Relaxed structures: Ga8P5As3

One point defect at a time was put into Ga8P5As3: Ga-on-P antisite (site 2 of 5); P vacancy (site 5 of 5); As-on-Ga antisite (site 2 of 8). The perfect cell has 48 atoms. Its lattice was held, and the atoms relaxed.

Ga8P5As3 (R3m), relaxed in r2SCAN:
{"group": "R3m", "cell": {"a": 3.911, "c": 76.669}, "sites": [["As", "3a", 0, 0, 0.0326], ["As", "3a", 0, 0, 0.2798], ["As", "3a", 0, 0, 0.6562], ["Ga", "3a", 0, 0, 0.0008], ["Ga", "3a", 0, 0, 0.1254], ["Ga", "3a", 0, 0, 0.2478], ["Ga", "3a", 0, 0, 0.3772], ["Ga", "3a", 0, 0, 0.4996], ["Ga", "3a", 0, 0, 0.6243], ["Ga", "3a", 0, 0, 0.7513], ["Ga", "3a", 0, 0, 0.8737], ["P", "3a", 0, 0, 0.1563], ["P", "3a", 0, 0, 0.408], ["P", "3a", 0, 0, 0.5304], ["P", "3a", 0, 0, 0.7821], ["P", "3a", 0, 0, 0.9046]]}

Ga8P5As3 (R3m), relaxed in PBEsol:
{"group": "R3m", "cell": {"a": 3.903, "c": 76.517}, "sites": [["As", "3a", 0, 0, 0.3438], ["As", "3a", 0, 0, 0.7203], ["As", "3a", 0, 0, 0.9673], ["Ga", "3a", 0, 0, 0.1263], ["Ga", "3a", 0, 0, 0.2486], ["Ga", "3a", 0, 0, 0.3757], ["Ga", "3a", 0, 0, 0.5004], ["Ga", "3a", 0, 0, 0.6227], ["Ga", "3a", 0, 0, 0.7523], ["Ga", "3a", 0, 0, 0.8745], ["Ga", "3a", 0, 0, 0.9992], ["P", "3a", 0, 0, 0.0955], ["P", "3a", 0, 0, 0.2178], ["P", "3a", 0, 0, 0.4696], ["P", "3a", 0, 0, 0.5919], ["P", "3a", 0, 0, 0.8437]]}

A neutral Ga-on-P antisite (site 2 of 5) in Ga8P5As3 (R3m), 48-atom cell, spin-polarized, relaxed in r2SCAN:
48
Lattice="0 -6.7744 0 -5.8668 -3.3872 0 1.9556 -1.1291 -25.5564" pbc="T T T"
Ga -1.956 -7.903 -25.515
Ga -3.91 -4.52 -25.516
Ga 0.004 -4.516 -25.516
As -1.963 -7.899 -23.078
As -3.909 -4.529 -23.078
As 0.013 -4.512 -23.078
Ga -3.908 -9.048 -22.222
Ga -1.941 -5.64 -22.222
Ga -0.009 -2.253 -22.22
P -3.908 -9.05 -19.871
P -1.939 -5.64 -19.871
P -0.009 -2.253 -19.868
Ga -3.905 -6.778 -19.161
Ga 0.003 -6.776 -19.077
Ga -1.953 -3.389 -19.077
Ga -3.914 -6.773 -16.734
P -0.001 -6.772 -16.7
P -1.958 -3.388 -16.7
Ga -1.916 -7.926 -15.911
Ga -3.914 -4.472 -15.906
Ga -0.04 -4.536 -15.906
P -1.948 -7.908 -13.546
P -3.914 -4.501 -13.543
P -0.015 -4.521 -13.543
Ga -3.914 -9.02 -12.784
Ga -1.968 -5.649 -12.784
Ga 0.006 -2.261 -12.785
P -3.914 -9.027 -10.42
P -1.962 -5.646 -10.42
P 0.001 -2.259 -10.421
Ga -3.914 -6.773 -9.657
Ga -0.002 -6.773 -9.668
Ga -1.958 -3.386 -9.668
P -3.913 -6.773 -7.297
P -0.001 -6.774 -7.305
P -1.957 -3.386 -7.305
Ga -1.956 -7.903 -6.549
Ga -3.912 -4.514 -6.549
Ga -0.002 -4.517 -6.549
As -1.956 -7.903 -4.103
As -3.911 -4.515 -4.103
As -0.001 -4.517 -4.103
Ga 0 -2.258 -3.256
Ga -3.911 -9.032 -3.25
Ga -1.956 -5.645 -3.25
As -3.91 -9.033 -0.809
As -1.954 -5.646 -0.809
As 0.002 -2.259 -0.818

A neutral Ga-on-P antisite (site 2 of 5) in Ga8P5As3 (R3m), 48-atom cell, spin-polarized, relaxed in PBEsol:
48
Lattice="0 -6.7606 0 -5.8549 -3.3803 0 1.9516 -1.1268 -25.5057" pbc="T T T"
Ga -1.952 -7.887 -25.46
Ga -3.902 -4.512 -25.461
Ga 0.005 -4.506 -25.461
As -1.96 -7.883 -23.026
As -3.901 -4.521 -23.028
As 0.014 -4.502 -23.028
Ga -3.901 -9.031 -22.168
Ga -1.936 -5.627 -22.168
Ga -0.01 -2.248 -22.165
P -3.9 -9.03 -19.823
P -1.936 -5.628 -19.823
P -0.008 -2.249 -19.819
Ga -3.897 -6.764 -19.114
Ga 0.003 -6.762 -19.032
Ga -1.949 -3.382 -19.032
Ga -3.906 -6.759 -16.696
P -0.001 -6.758 -16.661
P -1.954 -3.381 -16.661
Ga -1.914 -7.909 -15.881
Ga -3.906 -4.464 -15.876
Ga -0.038 -4.526 -15.876
P -1.943 -7.892 -13.52
P -3.906 -4.491 -13.516
P -0.015 -4.513 -13.516
Ga -3.906 -9.001 -12.763
Ga -1.964 -5.638 -12.763
Ga 0.006 -2.257 -12.764
P -3.905 -9.008 -10.402
P -1.958 -5.635 -10.402
P 0.002 -2.255 -10.403
Ga -0.002 -6.759 -9.657
Ga -1.954 -3.379 -9.657
Ga -3.906 -6.759 -9.643
P -3.905 -6.76 -7.287
P -0.001 -6.76 -7.297
P -1.952 -3.379 -7.297
Ga -1.952 -7.887 -6.545
Ga -3.904 -4.505 -6.545
Ga -0.002 -4.508 -6.545
As -1.952 -7.887 -4.102
As -3.902 -4.506 -4.102
As -0.001 -4.509 -4.102
Ga 0 -2.254 -3.253
Ga -3.903 -9.014 -3.245
Ga -1.952 -5.634 -3.245
As -3.902 -9.015 -0.808
As -1.95 -5.635 -0.808
As 0.002 -2.255 -0.818

A neutral P vacancy (site 5 of 5) in Ga8P5As3 (R3m), 48-atom cell, relaxed in r2SCAN:
47
Lattice="0 -6.7744 0 -5.8668 -3.3872 0 1.9556 -1.1291 -25.5564" pbc="T T T"
Ga -3.879 -4.527 -25.54
Ga 0.025 -4.539 -25.54
As -1.941 -7.912 -23.09
As -3.904 -4.52 -23.081
As 0.007 -4.52 -23.081
Ga -3.904 -9.033 -22.206
Ga -1.951 -5.652 -22.206
Ga 0.006 -2.262 -22.2
P -3.926 -9.021 -19.832
P -1.973 -5.638 -19.832
P -0.015 -2.25 -19.829
Ga -0.018 -6.763 -19.051
Ga -1.974 -3.377 -19.051
Ga -3.931 -6.763 -19.041
P -0.039 -6.753 -16.675
P -3.954 -6.75 -16.66
P -1.994 -3.364 -16.675
Ga -1.997 -7.879 -15.889
Ga -3.951 -4.483 -15.885
Ga -0.048 -4.498 -15.885
P -2.009 -7.873 -13.513
P -3.971 -4.459 -13.506
P -0.08 -4.494 -13.506
Ga -0.041 -2.235 -12.754
Ga -3.976 -8.958 -12.71
Ga -2.053 -5.626 -12.71
P -0.076 -2.214 -10.388
P -4.009 -8.917 -10.324
P -2.105 -5.618 -10.324
Ga -0.103 -6.729 -9.678
Ga -2.046 -3.321 -9.678
Ga -4.088 -6.672 -9.295
P 0.067 -6.757 -7.341
P -1.937 -3.453 -7.341
Ga -3.886 -4.779 -6.821
Ga 0.24 -4.406 -6.821
Ga -1.569 -8.127 -6.43
As -3.855 -4.6 -4.288
As 0.1 -4.523 -4.288
As -1.891 -7.941 -4.073
Ga -3.891 -9.114 -3.359
Ga -1.875 -5.622 -3.359
Ga 0.116 -2.325 -3.28
As -3.88 -9.066 -0.883
As -1.911 -5.656 -0.883
As 0.04 -2.281 -0.834
Ga -3.864 -6.802 0

A neutral P vacancy (site 5 of 5) in Ga8P5As3 (R3m), 48-atom cell, relaxed in PBEsol:
47
Lattice="0 -6.7606 0 -5.8549 -3.3803 0 1.9516 -1.1268 -25.5057" pbc="T T T"
Ga -3.875 -4.514 -25.491
Ga 0.02 -4.528 -25.491
As -1.938 -7.895 -23.046
As -3.899 -4.509 -23.034
As 0.004 -4.51 -23.034
Ga -3.897 -9.013 -22.157
Ga -1.949 -5.64 -22.157
Ga 0.005 -2.256 -22.149
P -3.918 -9.002 -19.786
P -1.969 -5.627 -19.786
P -0.015 -2.245 -19.782
Ga -3.922 -6.75 -18.995
Ga -0.018 -6.749 -19.007
Ga -1.97 -3.371 -19.007
P -3.945 -6.736 -16.617
P -0.038 -6.74 -16.635
P -1.989 -3.358 -16.635
Ga -1.991 -7.864 -15.851
Ga -3.942 -4.474 -15.846
Ga -0.048 -4.49 -15.846
P -2.002 -7.858 -13.479
P -0.08 -4.487 -13.472
P -3.961 -4.448 -13.472
Ga -3.967 -8.938 -12.677
Ga -2.049 -5.617 -12.677
Ga -0.037 -2.232 -12.723
P -0.074 -2.211 -10.361
P -4.003 -8.892 -10.296
P -2.107 -5.609 -10.296
Ga -0.105 -6.713 -9.656
Ga -2.045 -3.313 -9.656
Ga -4.08 -6.658 -9.259
P 0.081 -6.737 -7.324
P -1.932 -3.462 -7.324
Ga -3.884 -4.807 -6.834
Ga 0.27 -4.374 -6.834
Ga -1.576 -8.104 -6.431
As -3.848 -4.593 -4.307
As 0.102 -4.512 -4.307
As -1.888 -7.924 -4.069
Ga -3.888 -9.098 -3.366
Ga -1.871 -5.605 -3.366
Ga 0.121 -2.323 -3.283
As -3.877 -9.047 -0.893
As -1.91 -5.64 -0.893
As 0.036 -2.274 -0.838
Ga -3.858 -6.787 -0.006

A neutral As-on-Ga antisite (site 2 of 8) in Ga8P5As3 (R3m), 48-atom cell, relaxed in r2SCAN:
48
Lattice="0 -6.7744 0 -5.8668 -3.3872 0 1.9556 -1.1291 -25.5564" pbc="T T T"
As -2.025 -7.863 -23.145
As 0 -4.594 -23.144
As -3.844 -4.477 -23.144
Ga -3.912 -9.033 -22.176
Ga -1.956 -5.645 -22.176
As -0.001 -2.258 -22.157
P -3.911 -9.033 -19.813
P -1.955 -5.646 -19.813
P 0.001 -2.259 -19.566
Ga -3.896 -6.783 -18.997
Ga 0.001 -6.758 -18.997
Ga -1.97 -3.396 -18.997
P -3.893 -6.785 -16.645
P 0 -6.753 -16.645
P -1.974 -3.398 -16.645
Ga -1.946 -7.909 -15.895
Ga -3.921 -4.522 -15.895
Ga 0 -4.505 -15.895
P -1.949 -7.907 -13.541
P -3.917 -4.52 -13.54
P 0 -4.509 -13.54
Ga -3.911 -9.032 -12.797
Ga -1.955 -5.646 -12.797
Ga 0 -2.258 -12.779
P -3.911 -9.032 -10.44
P -1.956 -5.646 -10.44
P -0.001 -2.258 -10.428
Ga -3.911 -6.774 -9.687
Ga 0.001 -6.772 -9.687
Ga -1.957 -3.389 -9.687
P -3.912 -6.774 -7.331
P 0.002 -6.773 -7.331
P -1.956 -3.39 -7.331
Ga -1.955 -7.904 -6.595
Ga -3.911 -4.517 -6.581
Ga 0 -4.516 -6.581
As -1.956 -7.903 -4.158
As -3.912 -4.516 -4.139
As 0 -4.516 -4.139
Ga -3.905 -9.029 -3.302
Ga -1.956 -5.652 -3.302
Ga -0.007 -2.254 -3.302
As -3.903 -9.028 -0.863
As -1.956 -5.654 -0.863
As -0.008 -2.254 -0.862
Ga -5.857 -10.156 -0.021
Ga -3.921 -6.769 -0.022
Ga -1.956 -3.398 -0.021

A neutral As-on-Ga antisite (site 2 of 8) in Ga8P5As3 (R3m), 48-atom cell, relaxed in PBEsol:
48
Lattice="0 -6.7606 0 -5.8549 -3.3803 0 1.9516 -1.1268 -25.5057" pbc="T T T"
As -2.017 -7.85 -23.088
As 0 -4.58 -23.088
As -3.84 -4.471 -23.088
Ga -3.904 -9.015 -22.121
Ga -1.952 -5.633 -22.121
As -0.001 -2.253 -22.095
P -3.903 -9.015 -19.765
P -1.951 -5.634 -19.765
P 0.001 -2.254 -19.536
Ga -3.886 -6.771 -18.958
Ga 0.001 -6.741 -18.958
Ga -1.968 -3.39 -18.958
P -3.887 -6.77 -16.612
P 0 -6.741 -16.612
P -1.968 -3.39 -16.612
Ga -1.943 -7.893 -15.866
Ga -3.913 -4.512 -15.865
Ga 0 -4.496 -15.865
P -1.946 -7.891 -13.516
P -3.909 -4.511 -13.515
P 0 -4.5 -13.515
Ga -3.903 -9.014 -12.775
Ga -1.952 -5.634 -12.775
Ga 0 -2.253 -12.757
P -3.903 -9.013 -10.424
P -1.952 -5.635 -10.424
P -0.001 -2.253 -10.411
Ga -3.903 -6.761 -9.674
Ga 0.001 -6.758 -9.674
Ga -1.953 -3.383 -9.674
P -3.904 -6.76 -7.323
P 0.003 -6.759 -7.323
P -1.952 -3.383 -7.323
Ga -1.951 -7.888 -6.591
Ga -3.903 -4.508 -6.575
Ga 0.001 -4.507 -6.575
As -1.952 -7.887 -4.157
As -3.904 -4.507 -4.135
As 0 -4.506 -4.135
Ga -3.897 -9.01 -3.296
Ga -1.952 -5.642 -3.296
Ga -0.007 -2.249 -3.295
As -3.896 -9.01 -0.858
As -1.951 -5.642 -0.858
As -0.006 -2.25 -0.858
Ga -5.847 -10.137 -0.014
Ga -3.911 -6.756 -0.014
Ga -1.951 -3.389 -0.014
